Relaxed structures: Mg4Zn3O7

In Mg4Zn3O7, one Zn atom in 6 was replaced by Al, Ga or Ag. All runs used one cell of 28 atoms, in which the atoms and the lattice relaxed.

Mg4Zn3O7 (R3), relaxed in BEEF-vdW (VASP):
{"group": "R3", "cell": {"a": 8.053, "c": 7.454}, "sites": [["Mg", "3a", 0, 0, 0.5684], ["Mg", "9b", 0.1431, 0.4272, 0.5725], ["O", "3a", 0, 0, 0.0636], ["O", "9b", 0.0515, 0.8163, 0.7383], ["O", "9b", 0.1396, 0.4291, 0.0738], ["Zn", "9b", 0.0437, 0.8068, 0.2381]]}

Al substituting for Zn in Mg4Zn3O7 (R3), 1 in 6, relaxed in r2SCAN (VASP):
28
Lattice="4.0008 -2.3013 4.9222 -3.9373 -2.284 4.8788 -0.0168 -4.5926 -4.9039" pbc="T T T"
O -0.144 -4.599 -4.369
Mg -2.258 -6.547 -0.694
Mg 2.842 -5.583 -0.687
Mg 0.005 -4.601 -0.727
Mg -0.558 -1.661 -0.703
O -1.639 -4.948 0.517
O 0.511 -2.999 0.502
O 1.248 -5.961 0.636
Zn -3.332 -5.235 1.736
Al 2.293 -7.193 1.756
Mg -0.546 -6.232 1.758
Mg 1.724 -4.244 1.751
Mg -1.133 -3.272 1.754
Zn 1.139 -1.347 1.765
O 0.664 -7.545 2.893
O 2.823 -5.674 2.918
O 0.024 -4.563 2.9
O -0.687 -1.488 2.882
O -2.211 -6.613 3.005
O -2.828 -3.536 2.979
O 2.344 -2.673 2.991
Zn 1.13 -5.918 4.204
Zn -1.677 -4.886 4.188
Zn 0.628 -3.007 4.202
O -0.527 -6.216 5.431
O -1.083 -3.224 5.424
O 1.817 -4.139 5.569
Mg 0.045 -4.59 6.625

Al substituting for Zn in Mg4Zn3O7 (R3), 1 in 6, relaxed in PBEsol (VASP):
28
Lattice="4.006 -2.3066 4.9293 -3.9464 -2.2906 4.8884 -0.016 -4.6014 -4.9107" pbc="T T T"
O -0.141 -4.608 -4.369
Mg -2.265 -6.563 -0.687
Mg 0.008 -4.614 -0.729
Mg -0.56 -1.671 -0.704
O -1.646 -4.955 0.521
O 0.516 -3.006 0.506
O 1.244 -5.973 0.633
Zn -3.341 -5.247 1.747
Al 2.295 -7.207 1.76
Mg -0.551 -6.246 1.765
Mg 1.725 -4.25 1.756
Mg -1.138 -3.281 1.762
Zn 1.138 -1.35 1.765
O 0.665 -7.562 2.899
O 2.823 -5.685 2.924
O 0.024 -4.573 2.92
O -0.685 -1.498 2.887
O -2.219 -6.624 3.006
O -2.838 -3.549 2.985
O 2.342 -2.673 2.995
Mg -1.097 -7.882 4.199
Zn 1.132 -5.936 4.212
Zn -1.682 -4.895 4.197
Zn 0.632 -3.007 4.208
O -0.527 -6.233 5.436
O -1.086 -3.235 5.428
O 1.816 -4.149 5.572
Mg 0.041 -4.602 6.626

Al substituting for Zn in Mg4Zn3O7 (R3), 1 in 6, relaxed in BEEF-vdW (VASP):
28
Lattice="4.0754 -2.3445 5.0113 -3.9928 -2.3222 4.9548 -0.022 -4.6728 -4.9859" pbc="T T T"
O -0.155 -4.674 -4.447
Mg -2.289 -6.661 -0.708
Mg 2.887 -5.686 -0.691
Mg 0.002 -4.679 -0.747
Mg -0.564 -1.689 -0.711
O -1.657 -5.041 0.526
O 0.515 -3.058 0.507
O 1.282 -6.066 0.661
Al 2.337 -7.321 1.786
Mg -0.547 -6.343 1.787
Zn -3.38 -5.328 1.765
Mg 1.757 -4.319 1.785
Mg -1.149 -3.326 1.784
Zn 1.156 -1.37 1.798
O 0.677 -7.679 2.942
O 0.028 -4.639 2.943
O -0.707 -1.497 2.92
O 2.87 -5.775 2.974
O -2.867 -3.59 3.027
O 2.396 -2.73 3.044
O -2.236 -6.738 3.06
Zn 1.156 -6.041 4.268
Zn -1.694 -4.968 4.258
Zn 0.659 -3.067 4.279
O -0.519 -6.319 5.52
O -1.086 -3.276 5.512
O 1.863 -4.207 5.674
Mg 0.062 -4.67 6.733

Ga substituting for Zn in Mg4Zn3O7 (R3), 1 in 6, relaxed in r2SCAN (VASP):
28
Lattice="3.9937 -2.3009 4.9224 -3.9729 -2.2951 4.9081 -0.0054 -4.6017 -4.9179" pbc="T T T"
O -0.062 -4.604 -4.426
Mg -2.27 -6.569 -0.687
Mg 2.84 -5.583 -0.702
Mg 0.008 -4.601 -0.715
Mg -0.553 -1.66 -0.708
O -1.658 -4.959 0.522
O 0.519 -2.985 0.519
O 1.187 -5.909 0.574
Ga 2.287 -7.204 1.755
Mg -0.569 -6.248 1.763
Zn -3.359 -5.247 1.75
Mg 1.713 -4.244 1.76
Mg -1.143 -3.296 1.759
Zn 1.148 -1.343 1.762
O 0.579 -7.571 2.949
O 0.006 -4.592 2.916
O -2.253 -6.608 3.007
O 2.846 -5.616 2.969
O -2.839 -3.557 2.987
O 2.33 -2.666 2.992
O -0.636 -1.576 2.958
Zn 1.113 -5.922 4.227
Zn -1.703 -4.901 4.208
Zn 0.592 -2.986 4.194
O -0.576 -6.235 5.455
O 1.76 -4.23 5.513
O -1.11 -3.252 5.454
Mg 0.007 -4.606 6.649

Ga substituting for Zn in Mg4Zn3O7 (R3), 1 in 6, relaxed in PBEsol (VASP):
28
Lattice="3.9982 -2.304 4.9281 -3.9798 -2.2999 4.9151 -0.0056 -4.6089 -4.9239" pbc="T T T"
O -0.062 -4.611 -4.422
Mg -2.274 -6.579 -0.684
Mg 2.842 -5.591 -0.703
Mg 0.009 -4.609 -0.722
Mg -0.554 -1.665 -0.706
O -1.664 -4.963 0.523
O 0.523 -2.99 0.52
O 1.186 -5.922 0.574
Ga 2.287 -7.213 1.757
Mg -0.573 -6.259 1.768
Zn -3.364 -5.255 1.756
Mg 1.715 -4.249 1.764
Mg -1.148 -3.302 1.765
Zn 1.146 -1.347 1.762
O 0.007 -4.6 2.931
O 0.582 -7.584 2.953
O -2.26 -6.616 3.007
O 2.845 -5.627 2.97
O -2.846 -3.567 2.992
O 2.329 -2.666 2.996
O -0.636 -1.579 2.957
Zn 1.112 -5.937 4.231
Zn -1.708 -4.907 4.214
Zn 0.596 -2.993 4.202
O -0.574 -6.247 5.458
O 1.76 -4.235 5.516
O -1.113 -3.259 5.457
Mg 0.005 -4.614 6.649

Ga substituting for Zn in Mg4Zn3O7 (R3), 1 in 6, relaxed in BEEF-vdW (VASP):
28
Lattice="4.062 -2.3406 5.0069 -4.0391 -2.3347 4.9911 -0.0063 -4.6799 -5.0011" pbc="T T T"
O -0.061 -4.68 -4.511
Mg -2.305 -6.678 -0.699
Mg 2.883 -5.68 -0.711
Mg 0.007 -4.678 -0.732
Mg -0.561 -1.688 -0.718
O -1.681 -5.049 0.533
O 0.522 -3.038 0.526
O 1.208 -6.003 0.585
Ga 2.328 -7.326 1.785
Mg -0.577 -6.356 1.795
Zn -3.413 -5.337 1.78
Mg 1.743 -4.316 1.792
Mg -1.163 -3.352 1.789
Zn 1.164 -1.367 1.788
O 0.578 -7.703 3.003
O 2.897 -5.706 3.025
O 0.006 -4.668 2.958
O -2.884 -3.612 3.039
O 2.372 -2.717 3.043
O -0.651 -1.598 3.008
O -2.29 -6.727 3.061
Zn 1.129 -6.033 4.297
Zn -1.731 -4.982 4.279
Zn 0.609 -3.046 4.273
O -0.587 -6.338 5.55
O -1.124 -3.304 5.548
O 1.792 -4.308 5.611
Mg 0.009 -4.684 6.761

Ag substituting for Zn in Mg4Zn3O7 (R3), 1 in 6, spin-polarized, relaxed in r2SCAN (VASP):
28
Lattice="3.9508 -2.2808 4.878 -4.0936 -2.3132 4.9786 0.0433 -4.5639 -4.9141" pbc="T T T"
O 0.196 -4.554 -4.507
Mg -2.293 -6.528 -0.673
Mg 2.831 -5.544 -0.702
Mg -0.015 -4.539 -0.713
Mg -0.528 -1.612 -0.679
O 1.093 -5.793 0.491
O -1.694 -4.919 0.536
O 0.519 -2.938 0.548
Ag 2.243 -7.167 1.746
Zn 1.128 -1.3 1.733
Mg -0.634 -6.232 1.791
Zn -3.47 -5.254 1.785
Mg 1.682 -4.216 1.768
Mg -1.191 -3.301 1.771
O -0.049 -4.597 2.944
O -2.39 -6.551 3.043
O 2.847 -5.462 3.019
O -2.898 -3.578 3.006
O 2.26 -2.628 2.988
O 0.322 -7.547 3.085
O -0.618 -1.688 3.053
Zn 1.021 -5.945 4.211
Zn 0.536 -2.986 4.215
Zn -1.797 -4.892 4.251
O 1.62 -4.343 5.41
O -0.726 -6.218 5.516
O -1.177 -3.275 5.476
Mg -0.119 -4.59 6.697

Ag substituting for Zn in Mg4Zn3O7 (R3), 1 in 6, spin-polarized, relaxed in PBEsol (VASP):
28
Lattice="3.9541 -2.2764 4.8796 -4.0947 -2.3126 4.9766 0.0389 -4.577 -4.9224" pbc="T T T"
O 0.192 -4.568 -4.504
Mg -2.296 -6.537 -0.683
Mg 2.827 -5.552 -0.701
Mg -0.018 -4.545 -0.73
Mg -0.533 -1.614 -0.676
O 1.088 -5.808 0.489
O -1.697 -4.924 0.528
O 0.523 -2.945 0.545
Ag 2.24 -7.174 1.739
Zn 1.128 -1.305 1.732
Mg -0.637 -6.24 1.787
Zn -3.47 -5.259 1.779
Mg 1.683 -4.221 1.77
Mg -1.194 -3.303 1.768
O -0.051 -4.6 2.947
O -2.391 -6.556 3.034
O 2.848 -5.46 3.014
O -2.901 -3.583 3.004
O 2.257 -2.62 2.988
O -0.616 -1.683 3.046
O 0.326 -7.557 3.078
Zn 1.023 -5.95 4.2
Zn -1.803 -4.895 4.249
Zn 0.536 -2.987 4.218
O 1.619 -4.345 5.4
O -0.725 -6.222 5.509
O -1.177 -3.273 5.47
Mg -0.114 -4.589 6.686

Ag substituting for Zn in Mg4Zn3O7 (R3), 1 in 6, spin-polarized, relaxed in BEEF-vdW (VASP):
28
Lattice="4.0158 -2.315 4.9592 -4.1721 -2.3537 5.0678 0.0446 -4.6453 -5.0025" pbc="T T T"
O 0.2 -4.638 -4.595
Mg -2.339 -6.642 -0.681
Mg 2.878 -5.636 -0.721
Mg -0.02 -4.616 -0.733
Mg -0.539 -1.64 -0.688
O 1.112 -5.88 0.493
O -1.721 -5.01 0.543
O 0.517 -2.989 0.56
Ag 2.277 -7.286 1.771
Mg -0.651 -6.34 1.821
Zn -3.535 -5.343 1.818
Mg 1.71 -4.286 1.799
Mg -1.219 -3.36 1.802
Zn 1.141 -1.326 1.76
O -0.053 -4.676 2.981
O 2.3 -2.671 3.039
O 0.316 -7.676 3.134
O -2.441 -6.668 3.095
O 2.903 -5.541 3.073
O -2.951 -3.633 3.06
O -0.641 -1.72 3.116
Zn 1.034 -6.048 4.269
Zn -1.839 -4.973 4.326
Zn 0.541 -3.041 4.294
O 1.636 -4.429 5.497
O -0.756 -6.323 5.614
O -1.198 -3.327 5.575
Mg -0.128 -4.668 6.806
